Crystal record: Fe4CoSn4 (I4/m)

This crystal was built from Fe5Sb4 (I4/m) by replacing 20% of the Fe by Co in an ordered pattern, then replacing Sb by Sn.

r2SCAN: meta-GGA DFT (VASP), gave the structure
PBEsol: plane-wave DFT (VASP), relaxed for itself
MACE-MPA-0: machine-learned potential, relaxed for itself

Computing times, on virtual CPUs of a shared Intel Xeon server
Method | k-points | One run
r2SCAN (VASP) | 9×9×9 | not given
PBEsol (VASP) | 9×9×9 | not given
MACE-MPA-0 | n/a | under 1 s on 1 CPU
PBEsol+DMFT (w2dynamics) | 10×10×10 | 11 min on 16 CPUs
One run is the wall time to compute the 9-atom cell from scratch, at fixed geometry with those k-points, plus any analysis of its bands, orbitals and charges, which differs between methods. DMFT's k-points and times are for primitive cells, which can have fewer atoms, and one run covers its bands and all the iterations of its loop.

A machine-learned potential finds that this structure, once disturbed, distorts and gains at least 55 meV per atom. r2SCAN tends to overstate a metal's moments. The density of states is a broadened average over interpolated bands, and can be 20% or more from the value at the Fermi level itself. The spins were started parallel, and another order may lie lower.

Property | r2SCAN | PBEsol | MACE-MPA-0
Formation energy (eV/atom) | 0.193 | 0.082 | 0.102
Spin moment per atom (μB) | 1.30 | 1.02 | n/a
Volume per atom (Å³) | 18.54 | 17.05 | 18.08
Bulk modulus (GPa) | n/a | n/a | 57
Density of states at E_F (states/eV per atom) | 0.64 | 0.88 | n/a

It has no band gap in r2SCAN, and the states at the Fermi level are mainly Fe d. Dynamical mean-field theory (PBEsol+DMFT in w2dynamics; U = 7.3 eV and J = 0.88 eV on Co d; U = 6.6 eV and J = 0.82 eV on Fe d) describes the paramagnet at 600 K. Such results depend on U and J. The paramagnet is a metal whose quasiparticles are damped, so its mass enhancement is rough. It has a mass enhancement of 3.3 and unscreened d moments of up to 1.6 μB.

At 0 K, MACE-MPA-0 finds it unstable, with imaginary vibration in a supercell of 72 atoms (down to 28i cm⁻¹). In r2SCAN it is unstable against its elements.

The crystal is tetragonal (I4/m). Its primitive cell in POSCAR format:
Fe4CoSn4
1.0
-4.7839 4.7839 1.8227
4.7839 -4.7839 1.8227
4.7839 4.7839 -1.8227
Co Fe Sn
1 4 4
Direct
0 0 0
0.3343 0.4332 0.7675
0.6657 0.5668 0.2325
0.5668 0.3343 0.901
0.4332 0.6657 0.099
0.0998 0.2859 0.3857
0.9002 0.7141 0.6143
0.7141 0.0998 0.8139
0.2859 0.9002 0.1861